Relaxed structures from a DFT study of β-Ga2O3 (C2/m) with Nb on 4.17% of the Ga sites (1.6×10²¹ cm⁻³); periodic array of neutral dopants, site beside 6 O, at the undoped r2SCAN lattice

They can include metastable forms, forms that only their symmetry keeps from distorting, and reference structures, such as a clean host or a free molecule. Many lattices were held, and may come from another functional.

A doped cell (23 Ga, 1 Nb and 36 O atoms, net moment 1.1 μB), relaxed in r2SCAN on the undoped crystal's lattice:
60
Lattice="4.7396 4.5596 5.6432 -4.7396 4.5596 -5.6432 -7.5168 4.5596 5.6385" pbc="T T T"
Ga -4.02 4.56 -3.963
O -3.554 4.58 -2.179
Ga -6.833 7.599 -1.64
O -5.794 6.1 -1.343
Ga -3.919 6.034 -0.911
O -2.012 3.04 -0.34
O -2.005 6.055 -0.307
O -8.179 7.599 -0.348
O -10.249 9.128 0.312
O -4.072 4.545 0.387
O -4.09 7.599 0.426
Ga -8.388 6.076 1.025
Ga -8.388 9.123 1.025
Ga -2.15 1.543 1.071
Ga -2.15 4.536 1.071
Ga -2.183 7.599 1.087
O -0.218 1.595 1.418
O -0.218 4.485 1.418
O -6.484 6.05 1.389
O -0.27 7.599 1.386
O -6.484 9.149 1.389
Ga -5.508 7.599 1.63
Ga -5.423 4.562 1.66
Ga 0.72 6.079 1.68
Nb 1.09 3.04 1.792
O -2.54 3.04 2.226
O -2.495 6.058 2.22
O -8.748 7.599 2.193
O -2.495 9.14 2.22
O -8.885 10.715 2.158
O -4.918 4.536 3.415
O -4.937 7.599 3.364
O -4.918 10.663 3.415
O 1.186 6.059 3.464
O 1.284 3.04 3.655
Ga -8.272 10.645 3.933
Ga -2.038 6.067 3.99
Ga -8.22 7.599 3.961
Ga -2.038 9.131 3.99
O -7.23 6.058 4.205
O -7.23 9.14 4.205
O -7.248 12.159 4.193
O -1.054 4.539 4.3
O -1.063 7.599 4.303
Ga -5.297 6.06 4.49
Ga -5.297 9.139 4.49
Ga 0.851 7.599 4.597
Ga -5.343 12.159 4.587
Ga 0.821 4.605 4.733
O 2.735 4.584 5.336
O -3.405 6.066 5.266
O -3.405 9.132 5.266
O -5.408 7.599 5.8
O 0.668 6.094 6.031
O -5.509 10.63 5.955
Ga -3.508 7.599 6.572
O -1.684 7.599 7.035
Ga -0.684 6.077 7.304
O -4.145 9.043 7.801
Ga -3.532 9.113 9.577

A doped cell (23 Ga, 1 Nb and 36 O atoms, net moment 1.7 μB), relaxed in r2SCAN on the undoped crystal's lattice:
60
Lattice="4.7396 4.5596 5.6432 -4.7396 4.5596 -5.6432 -7.5168 4.5596 5.6385" pbc="T T T"
Ga -4.04 4.554 -3.98
O -3.58 4.554 -2.207
Ga -6.838 7.599 -1.671
O -5.826 6.088 -1.388
Ga -3.921 6.084 -1.06
O -2.034 3.04 -0.358
O -8.159 7.599 -0.35
O -2.043 6.082 -0.341
O -4.081 4.563 0.331
O -4.095 7.599 0.341
O -10.239 9.107 0.341
Ga -2.208 1.522 1.037
Ga -2.209 4.558 1.037
Ga -8.325 6.121 1.04
Ga -2.218 7.599 1.05
Ga -8.325 9.077 1.04
O -0.31 1.511 1.378
O -0.31 4.568 1.378
O -6.407 6.079 1.394
O -0.312 7.599 1.373
O -6.407 9.12 1.394
Ga 0.661 3.04 1.663
Ga -5.354 4.594 1.672
Ga 0.7 6.085 1.663
Ga -5.405 7.599 1.674
O -2.583 3.04 2.199
O -2.595 6.074 2.2
O -8.702 7.599 2.209
O -2.595 9.125 2.2
O -8.735 10.53 2.256
O 1.197 3.04 3.421
O -4.936 4.551 3.445
O 1.159 6.085 3.436
O -4.936 10.648 3.445
O -4.918 7.599 3.452
Ga -2.09 6.063 3.96
Ga -8.219 7.599 3.976
Ga -2.09 9.135 3.96
Ga -8.223 10.619 4.015
O -7.232 12.159 4.217
O -1.087 4.551 4.255
O -7.212 6.088 4.274
O -1.123 7.599 4.282
O -7.212 9.111 4.274
Ga 0.818 4.555 4.583
Ga -5.319 6.062 4.582
Ga 0.807 7.599 4.587
Ga -5.319 9.137 4.582
Ga -5.325 12.159 4.601
O 2.697 4.557 5.302
O -3.421 5.983 5.277
O -3.421 9.216 5.277
O 0.659 6.076 5.974
O -5.527 7.599 5.971
O -5.499 10.652 5.984
Nb -3.558 7.599 6.714
O -1.578 7.599 7.032
Ga -0.615 6.045 7.315
O -3.995 9.229 7.899
Ga -3.483 9.139 9.658
